Relaxed structures: GaN

In GaN at 1.5 GPa, every N atom was replaced by P, As or Sb. Each began in the structure of GaN, and the atoms and the lattice relaxed at 1.5 GPa within its symmetry.

GaN (P63/mmc), at 1.5 GPa, relaxed in LDA (ABINIT):
{"group": "P6_3/mmc", "cell": {"a": 3.149, "c": 6.552}, "sites": [["Ga", "2b", 0, 0, 0.25], ["N", "2d", "1/3", "2/3", 0.75]]}

GaP (P63/mmc), at 1.5 GPa, relaxed in rev-vdW-DF2 (VASP) (doubtful):
{"group": "P6_3/mmc", "cell": {"a": 3.893, "c": 6.968}, "sites": [["Ga", "2b", 0, 0, 0.25], ["P", "2d", "1/3", "2/3", 0.75]]}

GaP (P63/mmc), at 1.5 GPa, relaxed in LDA (ABINIT):
{"group": "P6_3/mmc", "cell": {"a": 3.837, "c": 6.719}, "sites": [["Ga", "2b", 0, 0, 0.25], ["P", "2d", "1/3", "2/3", 0.75]]}

GaAs (P63/mmc), at 1.5 GPa, relaxed in rev-vdW-DF2 (VASP) (doubtful):
{"group": "P6_3/mmc", "cell": {"a": 4.105, "c": 6.544}, "sites": [["As", "2d", "1/3", "2/3", 0.75], ["Ga", "2b", 0, 0, 0.25]]}

GaAs (P63/mmc), at 1.5 GPa, relaxed in LDA (ABINIT):
{"group": "P6_3/mmc", "cell": {"a": 4.036, "c": 6.262}, "sites": [["As", "2d", "1/3", "2/3", 0.75], ["Ga", "2b", 0, 0, 0.25]]}

GaAs (P63/mmc), at 1.5 GPa, relaxed in r2SCAN+rVV10 (VASP) (doubtful: it relaxed to a cell whose proportions differ from the given one's by over 8%):
{"group": "P6_3/mmc", "cell": {"a": 4.016, "c": 7.102}, "sites": [["As", "2d", "1/3", "2/3", 0.75], ["Ga", "2b", 0, 0, 0.25]]}
